Relaxed structures: HfSn2SSe5

Sheets with different numbers of layers were taken from layered HfSn2SSe5, stacked as in the bulk. Each sheet stands free in vacuum, and its atoms and in-plane lattice relaxed.

HfSn2SSe5 (Cm), relaxed in PBE+D3(BJ) (GPAW):
{"group": "Cm", "cell": {"a": 13.9, "b": 3.766, "c": 8.786, "beta": 103.5}, "sites": [["Hf", "2a", 0.1679, 0.5, 0.3314], ["S", "2a", 0.3076, 0.5, 0.859], ["Se", "2a", 0.031, 0.5, 0.8028], ["Se", "2a", 0.1351, 0, 0.5331], ["Se", "2a", 0.1987, 0, 0.1342], ["Se", "2a", 0.3634, 0.5, 0.4626], ["Se", "2a", 0.4682, 0, 0.2072], ["Sn", "2a", 0.3325, 0, 0.6682], ["Sn", "2a", 0.4957, 0.5, 0.0016]]}

A sheet of HfSn2SSe5 (Cm), 1 layer, relaxed in PBE+D3(BJ) (GPAW):
9
Lattice="10.0122 -0.0022 0 -0.707 3.6978 0 0 0 16.2271" pbc="T T F"
Se 2.212 0.423 6.541
Se 8.621 1.648 6.489
Se 4.977 2.868 6.495
Sn 6.442 1.232 8.079
Hf 2.869 2.465 8.145
Sn 9.295 3.694 8.115
S 7.131 3.28 9.523
Se 4.287 0.82 9.727
Se 0.691 2.049 9.728

A sheet of HfSn2SSe5 (Cm), 2 layers, relaxed in PBE+D3(BJ) (GPAW):
18
Lattice="10.0162 -0.0015 0 -0.7071 3.6981 0 0 0 22.2621" pbc="T T F"
Se 2.193 0.419 6.503
Se 8.619 1.648 6.498
Se 4.995 2.872 6.477
Sn 6.437 1.231 8.084
Hf 2.867 2.465 8.08
Sn 9.288 3.692 8.124
S 7.119 3.278 9.534
Se 4.262 0.815 9.683
Se 0.709 2.052 9.71
Se 1.972 0.377 12.544
Se 8.458 1.617 12.559
Se 4.893 2.852 12.581
Hf 9.136 3.663 14.124
Sn 6.256 1.196 14.21
Sn 2.699 2.433 14.16
S 4.087 0.781 15.609
Se 0.52 2.016 15.738
Se 7.001 3.255 15.785
